Computed properties of AgLi5AlSn (R3m)

This crystal was modelled from AgCu5AlSn (R3m; itself made from Cu3Sn by substitution) by replacing Cu by Li.

PBEsol: plane-wave DFT (GPAW), gave the structure
PET-OMat-S: machine-learned potential, relaxed for itself

Computing times, on virtual CPUs of a shared server
Method | k-points | One run
PBEsol (GPAW) | 10×10×10 | 1.9 min on 8 CPUs
PET-OMat-S | n/a | under 1 s on 1 CPU
One run is the wall time to compute the 8-atom cell from scratch, at fixed geometry with those k-points, plus any analysis of its bands, orbitals and charges, which differs between methods.

The density of states is a broadened average over interpolated bands, and can be 20% or more from the value at the Fermi level itself.

Formation energy (eV/atom): PBEsol gives −0.258, PET-OMat-S gives −0.265
Volume per atom (Å³): PBEsol gives 16.77, PET-OMat-S gives 17.18
Bulk modulus (GPa): PET-OMat-S gives 36
Density of states at E_F (states/eV per atom): PBEsol gives 0.33

It has no band gap in PBEsol.

At 0 K, PET-OMat-S finds no imaginary vibration in a supercell of 64 atoms.

The crystal is trigonal (R3m). Its primitive cell in JSON:
{"lattice_angstrom": [[-4.5617, 0.0, 0.0], [2.2808, -3.9505, 0.0], [2.2808, 1.3168, 7.4438]], "species": ["Al", "Li", "Li", "Li", "Li", "Li", "Ag", "Sn"], "fractional": [[0.0041, 0.002, 0.0061], [0.5034, 0.7517, 0.2551], [0.2509, 0.6255, 0.8764], [0.7504, 0.8752, 0.6256], [0.4956, 0.2478, 0.7434], [0.754, 0.377, 0.1309], [0.2404, 0.1202, 0.3606], [0.0013, 0.5006, 0.5019]]}